Relaxed structures: TiN

In TiN, every Ti atom was replaced by V, Zr or Nb. Each began in the structure of TiN, and the atoms and the lattice relaxed within its symmetry.

VN (Fm-3m), unstable to distortion according to a learned potential, relaxed in SCAN (GPAW):
{"group": "Fm-3m", "cell": {"a": 4.109}, "sites": [["N", "4b", 0, 0, 0.5], ["V", "4a", 0, 0, 0]]}

NbN (Fm-3m), unstable to distortion according to a learned potential, relaxed in SCAN (GPAW):
{"group": "Fm-3m", "cell": {"a": 4.399}, "sites": [["N", "4b", 0, 0, 0.5], ["Nb", "4a", 0, 0, 0]]}

ZrN (Fm-3m), held on the lattice of TiN, relaxed in r2SCAN (VASP):
{"group": "Fm-3m", "cell": {"a": 4.24}, "sites": [["N", "4b", 0, 0, 0.5], ["Zr", "4a", 0, 0, 0]]}

ZrN (Fm-3m), held on the lattice of TiN, relaxed in LDA (Quantum ESPRESSO):
{"group": "Fm-3m", "cell": {"a": 4.173}, "sites": [["N", "4b", 0, 0, 0.5], ["Zr", "4a", 0, 0, 0]]}

ZrN (Fm-3m), held on the lattice of TiN, relaxed in SCAN (GPAW):
{"group": "Fm-3m", "cell": {"a": 4.236}, "sites": [["N", "4b", 0, 0, 0.5], ["Zr", "4a", 0, 0, 0]]}
